Relaxed structures: Nb18SeS17

A second Se atom was put on S sites at different distances from the first, in Se-doped NbS. All runs used one cell of 36 atoms, in which the atoms and the lattice relaxed.

Nb18SeS17 (R3m), relaxed in r2SCAN:
{"group": "R3m", "cell": {"a": 9.924, "c": 19.945}, "sites": [["Nb", "9b", 0.1043, 0.5521, 0.7236], ["Nb", "9b", 0.1046, 0.5523, 0.554], ["Nb", "9b", 0.1105, 0.5553, 0.389], ["Nb", "9b", 0.1106, 0.5553, 0.8887], ["Nb", "9b", 0.1109, 0.2219, 0.3891], ["Nb", "9b", 0.1111, 0.5555, 0.2223], ["S", "3a", 0, 0, 0.1382], ["S", "3a", 0, 0, 0.3051], ["S", "3a", 0, 0, 0.4726], ["S", "3a", 0, 0, 0.6392], ["S", "3a", 0, 0, 0.8056], ["S", "18c", 0.0004, 0.3346, 0.9722], ["S", "18c", 0.0006, 0.3327, 0.4722], ["Se", "3a", 0, 0, 0.9721]]}

Nb18SeS17 (R3m), relaxed in PBEsol:
{"group": "R3m", "cell": {"a": 9.818, "c": 19.777}, "sites": [["Nb", "9b", 0.1044, 0.5522, 0.7237], ["Nb", "9b", 0.1047, 0.5523, 0.554], ["Nb", "9b", 0.1106, 0.5553, 0.3891], ["Nb", "9b", 0.1107, 0.5554, 0.8887], ["Nb", "9b", 0.1108, 0.2217, 0.3891], ["Nb", "9b", 0.1111, 0.2222, 0.5557], ["S", "3a", 0, 0, 0.1381], ["S", "3a", 0, 0, 0.3051], ["S", "3a", 0, 0, 0.4727], ["S", "3a", 0, 0, 0.6393], ["S", "3a", 0, 0, 0.8058], ["S", "18c", 0.0005, 0.3346, 0.9722], ["S", "18c", 0.0006, 0.3326, 0.4722], ["Se", "3a", 0, 0, 0.9721]]}

Nb9SeS8 (R3m), close pair, relaxed in r2SCAN:
{"group": "R3m", "cell": {"a": 9.951, "c": 19.993}, "sites": [["Nb", "9b", 0.0975, 0.5488, 0.7221], ["Nb", "9b", 0.1039, 0.5519, 0.8899], ["Nb", "9b", 0.1041, 0.5521, 0.5543], ["Nb", "9b", 0.1106, 0.5553, 0.3891], ["Nb", "9b", 0.1109, 0.2219, 0.5558], ["Nb", "9b", 0.1111, 0.5555, 0.0556], ["S", "3a", 0, 0, 0.3043], ["S", "3a", 0, 0, 0.4723], ["S", "3a", 0, 0, 0.6397], ["S", "3a", 0, 0, 0.806], ["S", "18c", 0.0009, 0.3358, 0.1389], ["S", "18c", 0.0017, 0.3342, 0.3055], ["Se", "3a", 0, 0, 0.1379], ["Se", "3a", 0, 0, 0.9726]]}

Nb9SeS8 (R3m), close pair, relaxed in PBEsol:
{"group": "R3m", "cell": {"a": 9.845, "c": 19.825}, "sites": [["Nb", "9b", 0.0976, 0.5488, 0.7221], ["Nb", "9b", 0.1041, 0.5521, 0.8899], ["Nb", "9b", 0.1043, 0.5522, 0.5542], ["Nb", "9b", 0.1106, 0.5553, 0.3891], ["Nb", "9b", 0.1108, 0.2217, 0.5559], ["Nb", "9b", 0.111, 0.222, 0.3889], ["S", "3a", 0, 0, 0.3042], ["S", "3a", 0, 0, 0.4723], ["S", "3a", 0, 0, 0.6398], ["S", "3a", 0, 0, 0.8062], ["S", "18c", 0.0011, 0.336, 0.1389], ["S", "18c", 0.0016, 0.3342, 0.3055], ["Se", "3a", 0, 0, 0.1377], ["Se", "3a", 0, 0, 0.9727]]}

Nb9SeS8 (Cc), middle pair, relaxed in r2SCAN:
{"group": "Cc", "cell": {"a": 14.516, "b": 9.951, "c": 8.801, "beta": 115.97}, "sites": [["Nb", "4a", 0.083, 0.4169, 0.8327], ["Nb", "4a", 0.086, 0.0886, 0.8348], ["Nb", "4a", 0.0861, 0.2555, 0.3351], ["Nb", "4a", 0.2456, 0.4165, 0.6614], ["Nb", "4a", 0.2499, 0.0837, 0.6669], ["Nb", "4a", 0.2503, 0.2499, 0.1671], ["Nb", "4a", 0.4151, 0.4109, 0.4964], ["Nb", "4a", 0.4165, 0.0833, 0.5006], ["Nb", "4a", 0.417, 0.2446, 0.0051], ["S", "4a", 0.111, 0.4167, 0.1373], ["S", "4a", 0.1111, 0.251, 0.6387], ["S", "4a", 0.1114, 0.0842, 0.14], ["S", "4a", 0.2774, 0.2488, 0.4716], ["S", "4a", 0.2776, 0.0825, 0.973], ["S", "4a", 0.2779, 0.4165, 0.9703], ["S", "4a", 0.4442, 0.0821, 0.8064], ["S", "4a", 0.4449, 0.2477, 0.3064], ["Se", "4a", 0.4449, 0.4156, 0.8063]]}

Nb9SeS8 (Cc), middle pair, relaxed in PBEsol:
{"group": "Cc", "cell": {"a": 14.391, "b": 9.845, "c": 8.72, "beta": 116.09}, "sites": [["Nb", "4a", 0.0831, 0.4171, 0.8327], ["Nb", "4a", 0.086, 0.0884, 0.8345], ["Nb", "4a", 0.0861, 0.2554, 0.3347], ["Nb", "4a", 0.2457, 0.4166, 0.6615], ["Nb", "4a", 0.2498, 0.0837, 0.6671], ["Nb", "4a", 0.2502, 0.25, 0.167], ["Nb", "4a", 0.4151, 0.411, 0.4965], ["Nb", "4a", 0.4166, 0.0832, 0.5008], ["Nb", "4a", 0.4168, 0.2447, 0.0051], ["S", "4a", 0.111, 0.2511, 0.6384], ["S", "4a", 0.111, 0.4167, 0.1371], ["S", "4a", 0.1112, 0.0842, 0.1399], ["S", "4a", 0.2775, 0.2487, 0.4717], ["S", "4a", 0.2777, 0.0823, 0.9733], ["S", "4a", 0.2781, 0.4165, 0.9702], ["S", "4a", 0.4442, 0.0822, 0.8064], ["S", "4a", 0.445, 0.2477, 0.3065], ["Se", "4a", 0.445, 0.4155, 0.8065]]}

Nb9SeS8 (R3m), far pair, relaxed in r2SCAN:
{"group": "R3m", "cell": {"a": 9.951, "c": 19.996}, "sites": [["Nb", "9b", 0.1035, 0.5518, 0.7237], ["Nb", "9b", 0.1038, 0.5519, 0.8873], ["Nb", "9b", 0.1046, 0.5523, 0.5541], ["Nb", "9b", 0.1046, 0.5523, 0.0571], ["Nb", "9b", 0.1106, 0.5553, 0.2221], ["Nb", "9b", 0.111, 0.5555, 0.3892], ["S", "3a", 0, 0, 0.1383], ["S", "3a", 0, 0, 0.472], ["S", "3a", 0, 0, 0.6389], ["S", "3a", 0, 0, 0.8061], ["S", "18c", 0.0012, 0.3339, 0.4722], ["S", "18c", 0.0014, 0.3343, 0.3055], ["Se", "3a", 0, 0, 0.305], ["Se", "3a", 0, 0, 0.9725]]}

Nb9SeS8 (R3m), far pair, relaxed in PBEsol:
{"group": "R3m", "cell": {"a": 9.844, "c": 19.834}, "sites": [["Nb", "9b", 0.1037, 0.5519, 0.7238], ["Nb", "9b", 0.1041, 0.552, 0.8872], ["Nb", "9b", 0.1047, 0.5524, 0.5541], ["Nb", "9b", 0.1049, 0.5524, 0.0571], ["Nb", "9b", 0.1109, 0.5554, 0.2221], ["Nb", "9b", 0.1111, 0.2221, 0.7226], ["S", "3a", 0, 0, 0.1383], ["S", "3a", 0, 0, 0.4719], ["S", "3a", 0, 0, 0.6389], ["S", "3a", 0, 0, 0.8062], ["S", "18c", 0.0013, 0.3339, 0.4722], ["S", "18c", 0.0013, 0.3343, 0.3055], ["Se", "3a", 0, 0, 0.305], ["Se", "3a", 0, 0, 0.9726]]}
